Relaxed structures: CdZnSe2

In strained CdZnSe2, one Se atom in 16 (next to 1 Cd and 3 Zn) was replaced by P or Br. All runs used one cell of 32 atoms, in which the atoms and the lattice normal to the strained plane relaxed.

CdZnSe2 (P63mc), under -1.5% of biaxial strain in the (0001) plane (on the ordered crystal's own axes), relaxed in PBEsol (VASP):
{"group": "P6_3mc", "cell": {"a": 4.068, "c": 13.82}, "sites": [["Cd", "2a", 0, 0, 0.0047], ["Se", "2a", 0, 0, 0.1941], ["Se", "2b", "1/3", "2/3", 0.9262], ["Zn", "2b", "1/3", "2/3", 0.75]]}

P substituting for Se (next to 1 Cd and 3 Zn) in CdZnSe2 (P63mc), under -1.5% of biaxial strain in the (0001) plane (on the ordered crystal's own axes), 1 in 16, relaxed in PBEsol (VASP):
{"group": "P3m1", "cell": {"a": 8.135, "c": 13.795}, "sites": [["Cd", "1a", 0, 0, 0.0029], ["Cd", "1a", 0, 0, 0.5175], ["Cd", "3d", 0.0003, 0.5001, 0.0047], ["Cd", "3d", 0.0032, 0.5016, 0.5058], ["P", "1a", 0, 0, 0.6952], ["Se", "1a", 0, 0, 0.1929], ["Se", "1b", "1/3", "2/3", 0.9248], ["Se", "1c", "2/3", "1/3", 0.4276], ["Se", "3d", 0.1641, 0.3281, 0.4264], ["Se", "3d", 0.3349, 0.1675, 0.9246], ["Se", "3d", 0.5, 0.0001, 0.1943], ["Se", "3d", 0.5013, 0.0025, 0.695], ["Zn", "1b", "1/3", "2/3", 0.7462], ["Zn", "1c", "2/3", "1/3", 0.2514], ["Zn", "3d", 0.1664, 0.3329, 0.2505], ["Zn", "3d", 0.3145, 0.1572, 0.7458]]}

Br substituting for Se (next to 1 Cd and 3 Zn) in CdZnSe2 (P63mc), under -1.5% of biaxial strain in the (0001) plane (on the ordered crystal's own axes), 1 in 16, relaxed in PBEsol (VASP):
{"group": "P3m1", "cell": {"a": 8.135, "c": 14.02}, "sites": [["Br", "1a", 0, 0, 0.6908], ["Cd", "1a", 0, 0, 0.0085], ["Cd", "1a", 0, 0, 0.4868], ["Cd", "3d", 0.5004, 0.0007, 0.0067], ["Cd", "3d", 0.5025, 0.0049, 0.5048], ["Se", "1a", 0, 0, 0.1953], ["Se", "1b", "1/3", "2/3", 0.9282], ["Se", "1c", "2/3", "1/3", 0.4232], ["Se", "3d", 0.0037, 0.5018, 0.6928], ["Se", "3d", 0.1707, 0.3414, 0.4247], ["Se", "3d", 0.3319, 0.1659, 0.927], ["Se", "3d", 0.5001, 0.0002, 0.1937], ["Zn", "1b", "1/3", "2/3", 0.7558], ["Zn", "1c", "2/3", "1/3", 0.2479], ["Zn", "3d", 0.1674, 0.3348, 0.2491], ["Zn", "3d", 0.3582, 0.1791, 0.7558]]}
